Crystal record: Mn3CuIn10 (P63/mmc)

The starting structure is that of Cu2Cd5 (P63/mmc), with the Cu on one of its sites replaced by Mn, and Cd replaced by In.

VASP relaxed the atoms and the lattice in PBE, with PBE PAW potentials (Mn_pv, Cu, In_d), a 520 eV cutoff, Gaussian smearing of 0.1 eV and 4×4×3 k-points along the computed cell's own vectors. The spins are collinear and spin–orbit coupling is left out, so no moment has an orbital part. An atom's moment is the part within a sphere round it, so the atoms' moments needn't add up to the cell's. In a test, such moments on V to Ni lay typically 0.2 to 0.4 μB from measured ordered moments. In a test, a search of spin orders like the one below ended with antiparallel spins for three in four known antiferromagnets, and with parallel ones for seven in eight ferromagnets.

Computing times, on virtual CPUs of a shared server
Method | k-points | Work | Runs | Total CPU time
PBE (VASP) | 4×4×3 | 1 cell of 28 atoms, relaxed | 8 | 9.9 h
A total includes any relaxation, mostly from another method's geometry, and further runs for band edges, spin states, other properties or references, whose cells and meshes can differ.

The PBE formation energy is against the pure elements, each relaxed by the same method, and has no fitted corrections. In a test on known compounds, such values lay typically 0.05 eV per atom from measured enthalpies, and over 0.18 in one case of ten.

The crystal is hexagonal (P63/mmc). Its 28-atom cell in POSCAR format:
Mn3CuIn10
1.0
8.9554 0 0
-4.4777 7.7556 0
0 0 8.7304
Mn Cu In
6 2 20
Direct
0.8831 0.7663 0.75
0.1169 0.8831 0.25
0.7663 0.8831 0.25
0.2337 0.1169 0.75
0.8831 0.1169 0.75
0.1169 0.2337 0.25
0.6667 0.3333 0.25
0.3333 0.6667 0.75
0.1998 0.3995 0.945
0.8002 0.1998 0.445
0.3995 0.1998 0.445
0.6005 0.8002 0.945
0.1998 0.8002 0.945
0.8002 0.6005 0.055
0.8002 0.1998 0.055
0.8002 0.6005 0.445
0.3995 0.1998 0.055
0.6005 0.8002 0.555
0.1998 0.3995 0.555
0.1998 0.8002 0.555
0.5395 0.0791 0.75
0.4605 0.5395 0.25
0.0791 0.5395 0.25
0.9209 0.4605 0.75
0.5395 0.4605 0.75
0.4605 0.9209 0.25
0 0 0.5
0 0 0

Spin moments in μB, in the same order of atoms:
PBE: 3.41 −3.41 −3.41 3.41 3.41 −3.41 0.02 −0.02 0.01 −0.01 −0.01 0.01 0.01 −0.01 −0.01 −0.01 −0.01 0.01 0.01 0.01 −0.04 0.04 0.04 −0.04 −0.04 0.04 0.00 0.00

Net spin moment of the 28-atom cell: PBE gives 0.00 μB
Formation energy: PBE gives 0.134 eV/atom
Volume: PBE gives 21.66 Å³ per atom

In PBE the state given has antiparallel spins that cancel, and no gap or one of under 0.1 eV. Its spins started with sizes of 4 μB on Mn. The crystal was first relaxed from a start with parallel spins, and two other patterns of signs were then tried at that geometry. The lower lay 3 meV per atom of Mn below the first state, so it was relaxed in its turn and is the one given. The first had parallel spins, with a net moment of 21.50 μB for this cell. So small a difference leaves the true order open. The relaxation kept the symmetry of the atoms and their starting spins. Any distortions of under 0.02 Å were then averaged out.

As the formation energy is positive, the crystal is unstable against its elements in this method.